Relaxed structures: Ga3PAs2

In Ga3PAs2, every Ga atom was replaced by Al or In. Each began in the structure of Ga3PAs2, and the atoms and the lattice relaxed within its symmetry.

Al3PAs2 (Imm2), held on the lattice of Ga3PAs2, relaxed in PBE (VASP):
{"group": "Imm2", "cell": {"a": 4.006, "b": 12.016, "c": 5.663}, "sites": [["Al", "2a", 0, 0, 0.0115], ["Al", "4d", 0, 0.3379, 0.9942], ["As", "4d", 0, 0.1659, 0.7506], ["P", "2b", 0, 0.5, 0.7489]]}
